Crystal record: NbTiMo4N6 (P3m1)

This crystal was modelled from NbWMo4N6 (P3m1; itself made from MoN by substitution) by replacing W by Ti.

VASP relaxed the cell in PBE, with PBE PAW potentials (N, Ti_sv, Nb_sv, Mo_sv), a 520 eV cutoff, Gaussian smearing of 0.1 eV. A copy was also relaxed with the machine-learned potential MACE-MPA-0.

Computing times, on virtual CPUs of a shared server
Method | k-points | One run
PBE (VASP) | 12×12×2 | 2.9 min on 2 CPUs
MACE-MPA-0 | n/a | under 1 s on 1 CPU
One run is the wall time to compute the 12-atom cell from scratch, at fixed geometry with those k-points, plus any analysis of its bands, orbitals and charges, which differs between methods.

A machine-learned potential finds that this structure, once disturbed, distorts and gains at least 9 meV per atom. The density of states is a broadened average over interpolated bands, and can be 20% or more from the value at the Fermi level itself.

The crystal is trigonal (P3m1). Its primitive cell in extended XYZ format, in Å:
12
Lattice="1.4392 0 2.4928 -2.8784 0 0 0 -16.9963 0" pbc="T T T"
N 0 -1.429 1.662
N -1.439 -4.289 0.831
N 0 -6.991 1.662
N -1.439 -9.942 0.831
N 0 -12.768 1.662
N -1.439 -15.599 0.831
Nb 0 -8.445 0
Mo 0 -0.014 0
Mo 0 -2.853 0
Mo 0 -11.348 0
Mo 0 -14.177 0
Ti 0 -5.625 0

At 0 K, MACE-MPA-0 finds it unstable, with imaginary vibration in a supercell of 48 atoms (down to 89i cm⁻¹).

Property | PBE | MACE-MPA-0
Formation energy (eV/atom) | −0.699 | −0.669
Volume per atom (Å³) | 10.16 | 10.11
Bulk modulus (GPa) | n/a | 374
Density of states within 0.4 eV of E_F (states/eV per atom) | 0.45 | n/a

It has no band gap in PBE, and the states at the Fermi level are mainly Mo d.